Crystal record: Ba3SrRh2O8 (P-3m1)

This crystal was modelled from Ba3CaCo2O8 (P-3m1) by replacing Co by Rh, then replacing Ca by Sr.

How was it computed?
The geometry is from r2SCAN (VASP, 520 eV cutoff) under symmetry constraints. Single-point runs followed with the hybrid HSE06 (VASP).

Computing times, on virtual CPUs of a shared Intel Xeon server
Method | k-points | One run
r2SCAN (VASP) | 6×6×4 | not given
r2SCAN (GPAW) | 6×6×4 | 9.1 min on 8 CPUs
MS-PBEl (VASP) | 6×6×4 | not given
HSE06 (VASP) | 4×4×2 | not given
PBEsol+DMFT (w2dynamics) | 6×6×4 | not given
One run is the wall time to compute the 14-atom cell from scratch, at fixed geometry with those k-points, plus any analysis of its bands, orbitals and charges, which differs between methods. DMFT's k-points and times are for primitive cells, which can have fewer atoms, and one run covers its bands and all the iterations of its loop.

A machine-learned potential finds that this structure, once disturbed, distorts and gains at least 101 meV per atom. Bulk Ba3SrRh2O8 was computed with parallel spins. At its relaxed geometry under PBEsol, one antiparallel start ends within 15 meV per magnetic atom, so the true order is left open. That test may not hold for r2SCAN, which finds much larger moments.

Where are the atoms?
The crystal is trigonal (P-3m1). Its primitive cell in extended XYZ format, in Å:
14
Lattice="5.941 0 0 -2.9705 5.145 0 0 0 7.8985" pbc="T T T"
O 0 3.43 0.436
O 2.97 1.715 7.462
O -1.361 4.216 5.405
O 4.331 0.929 2.493
O 0 1.859 5.405
O 2.97 3.286 2.493
O 1.361 4.216 5.405
O 1.61 0.929 2.493
Sr 0 0 3.949
Rh 0 3.43 6.493
Rh 2.97 1.715 1.405
Ba 0 0 0
Ba 0 3.43 2.934
Ba 2.97 1.715 4.965

What is known of its stability?
At 0 K, the machine-learned potential MACE-MPA-0 finds it unstable, with imaginary vibration at the zone centre (down to 135i cm⁻¹).

What does the calculation predict?
Band gap (eV): r2SCAN gives 0.31, HSE06 gives 1.52
Formation energy (eV/atom): r2SCAN gives −1.940
Spin moment per atom (μB): r2SCAN gives 0.14, HSE06 gives 0.14
Volume per atom (Å³): r2SCAN gives 17.24

In r2SCAN the valence edge is mainly O p and Rh d; the conduction edge is mainly Rh d and O p. Dynamical mean-field theory (PBEsol+DMFT in w2dynamics; U = 4.5 eV and J = 0.67 eV on Rh d; a static U of 8 eV on O p) describes the paramagnet at 600 K. Such results depend on U and J, and a gap is typically 0.6 eV off. The paramagnet is an insulator, whose states are 47% Rh d just below the gap and 57% just above. It has a gap of about 0.5 eV and no large unscreened d moment.